Relaxed structures: BaPd6Ge4

In BaPd6Ge4, one Ge atom in 12 (9-fold site) was replaced by Zn or Sn. All runs used one cell of 33 atoms, in which the atoms and the lattice relaxed.

BaPd6Ge4 (P-6m2), relaxed in r2SCAN+rVV10:
{"group": "P-6m2", "cell": {"a": 7.254, "c": 4.12}, "sites": [["Ba", "1a", 0, 0, 0], ["Ge", "1c", "1/3", "2/3", 0], ["Ge", "3k", 0.404, 0.202, 0.5], ["Pd", "3j", 0.535, 0.0699, 0], ["Pd", "3k", 0.2043, 0.4086, 0.5]]}

Zn substituting for Ge (9-fold site) in BaPd6Ge4 (P-6m2), 1 in 12, relaxed in r2SCAN:
{"group": "R32", "cell": {"a": 12.623, "c": 12.387}, "sites": [["Ba", "9e", 0, 0.6675, 0.5], ["Ge", "6c", 0, 0, 0.1664], ["Ge", "9d", 0, 0.4635, 0], ["Ge", "18f", 0.0007, 0.4645, 0.3329], ["Pd", "9d", 0, 0.8709, 0], ["Pd", "9e", 0, 0.2052, 0.5], ["Pd", "18f", 0.0008, 0.8713, 0.3319], ["Pd", "18f", 0.0017, 0.2013, 0.8335], ["Zn", "3b", 0, 0, 0.5]]}

Zn substituting for Ge (9-fold site) in BaPd6Ge4 (P-6m2), 1 in 12, relaxed in PBEsol:
{"group": "R32", "cell": {"a": 12.581, "c": 12.143}, "sites": [["Ba", "9e", 0, 0.6675, 0.5], ["Ge", "6c", 0, 0, 0.1666], ["Ge", "9d", 0, 0.4661, 0], ["Ge", "18f", 0.0007, 0.4671, 0.3329], ["Pd", "9d", 0, 0.8707, 0], ["Pd", "9e", 0, 0.2048, 0.5], ["Pd", "18f", 0.0007, 0.8709, 0.3319], ["Pd", "18f", 0.0014, 0.2015, 0.8335], ["Zn", "3b", 0, 0, 0.5]]}

Zn substituting for Ge (9-fold site) in BaPd6Ge4 (P-6m2), 1 in 12, relaxed in r2SCAN+rVV10:
{"group": "R32", "cell": {"a": 12.578, "c": 12.295}, "sites": [["Ba", "9d", 0, 0.6674, 0], ["Ge", "6c", 0, 0, 0.3336], ["Ge", "9e", 0, 0.464, 0.5], ["Ge", "18f", 0.0007, 0.465, 0.8329], ["Pd", "9d", 0, 0.2048, 0], ["Pd", "9e", 0, 0.8707, 0.5], ["Pd", "18f", 0.0008, 0.8711, 0.832], ["Pd", "18f", 0.0016, 0.2012, 0.3335], ["Zn", "3a", 0, 0, 0]]}

Sn substituting for Ge (9-fold site) in BaPd6Ge4 (P-6m2), 1 in 12, relaxed in r2SCAN:
{"group": "R32", "cell": {"a": 12.644, "c": 12.571}, "sites": [["Ba", "9e", 0, 0.6702, 0.5], ["Ge", "6c", 0, 0, 0.1638], ["Ge", "9d", 0, 0.4623, 0], ["Ge", "18f", 0.0002, 0.4647, 0.335], ["Pd", "9d", 0, 0.8707, 0], ["Pd", "9e", 0, 0.2108, 0.5], ["Pd", "18f", 0.0012, 0.8702, 0.326], ["Pd", "18f", 0.0031, 0.202, 0.8354], ["Sn", "3b", 0, 0, 0.5]]}

Sn substituting for Ge (9-fold site) in BaPd6Ge4 (P-6m2), 1 in 12, relaxed in PBEsol:
{"group": "R32", "cell": {"a": 12.618, "c": 12.291}, "sites": [["Ba", "9e", 0, 0.6701, 0.5], ["Ge", "6c", 0, 0, 0.1637], ["Ge", "9d", 0, 0.4655, 0], ["Ge", "18f", 0, 0.4674, 0.6652], ["Pd", "9d", 0, 0.8705, 0], ["Pd", "9e", 0, 0.2099, 0.5], ["Pd", "18f", 0.0008, 0.8695, 0.3257], ["Pd", "18f", 0.0022, 0.2021, 0.8351], ["Sn", "3b", 0, 0, 0.5]]}

Sn substituting for Ge (9-fold site) in BaPd6Ge4 (P-6m2), 1 in 12, relaxed in r2SCAN+rVV10:
{"group": "R32", "cell": {"a": 12.603, "c": 12.475}, "sites": [["Ba", "9d", 0, 0.6701, 0], ["Ge", "6c", 0, 0, 0.3362], ["Ge", "9e", 0, 0.4628, 0.5], ["Ge", "18f", 0.0001, 0.4651, 0.835], ["Pd", "9d", 0, 0.2104, 0], ["Pd", "9e", 0, 0.8706, 0.5], ["Pd", "18f", 0.0011, 0.8699, 0.8261], ["Pd", "18f", 0.0028, 0.2019, 0.3353], ["Sn", "3a", 0, 0, 0]]}
